Relaxed structures: PtAl

Hydrostatic pressure was applied to PtAl. The atoms and the lattice relaxed at each pressure.

PtAl (P213), relaxed in PW91 (Quantum ESPRESSO):
{"group": "P2_13", "cell": {"a": 4.915}, "sites": [["Al", "4a", 0.1562, 0.3438, 0.6562], ["Pt", "4a", 0.155, 0.155, 0.155]]}

PtAl (P213), at 1.5 GPa, relaxed in PBEsol (our DFT code):
{"group": "P2_13", "cell": {"a": 4.856}, "sites": [["Al", "4a", 0.1557, 0.3443, 0.6557], ["Pt", "4a", 0.1541, 0.1541, 0.1541]]}

PtAl (P213), at 1.5 GPa, relaxed in PW91 (Quantum ESPRESSO):
{"group": "P2_13", "cell": {"a": 4.902}, "sites": [["Al", "4a", 0.1561, 0.3439, 0.6561], ["Pt", "4a", 0.155, 0.155, 0.155]]}

PtAl (P213), at 1.5 GPa, relaxed in r2SCAN (our DFT code):
{"group": "P2_13", "cell": {"a": 4.866}, "sites": [["Al", "4a", 0.1558, 0.3442, 0.6558], ["Pt", "4a", 0.1548, 0.1548, 0.1548]]}

PtAl (P213), at 1.5 GPa, relaxed in PBE (CP2K):
{"group": "P2_13", "cell": {"a": 4.899}, "sites": [["Al", "4a", 0.1561, 0.3439, 0.6561], ["Pt", "4a", 0.1547, 0.1547, 0.1547]]}

PtAl (P213), at 3 GPa, relaxed in PBEsol (our DFT code):
{"group": "P2_13", "cell": {"a": 4.845}, "sites": [["Al", "4a", 0.1557, 0.3443, 0.6556], ["Pt", "4a", 0.1541, 0.1541, 0.1541]]}

PtAl (P213), at 3 GPa, relaxed in PW91 (Quantum ESPRESSO):
{"group": "P2_13", "cell": {"a": 4.889}, "sites": [["Al", "4a", 0.156, 0.344, 0.656], ["Pt", "4a", 0.155, 0.155, 0.155]]}

PtAl (P213), at 3 GPa, relaxed in PBE (CP2K):
{"group": "P2_13", "cell": {"a": 4.886}, "sites": [["Al", "4a", 0.156, 0.344, 0.656], ["Pt", "4a", 0.1547, 0.1547, 0.1547]]}

PtAl (P213), at 6 GPa, relaxed in PBEsol (our DFT code):
{"group": "P2_13", "cell": {"a": 4.823}, "sites": [["Al", "4a", 0.1555, 0.3445, 0.6555], ["Pt", "4a", 0.1541, 0.1541, 0.1541]]}

PtAl (P213), at 6 GPa, relaxed in PW91 (Quantum ESPRESSO):
{"group": "P2_13", "cell": {"a": 4.866}, "sites": [["Al", "4a", 0.1558, 0.3442, 0.6558], ["Pt", "4a", 0.155, 0.155, 0.155]]}

PtAl (P213), at 6 GPa, relaxed in PBE (CP2K):
{"group": "P2_13", "cell": {"a": 4.863}, "sites": [["Al", "4a", 0.1558, 0.3442, 0.6558], ["Pt", "4a", 0.1546, 0.1546, 0.1546]]}
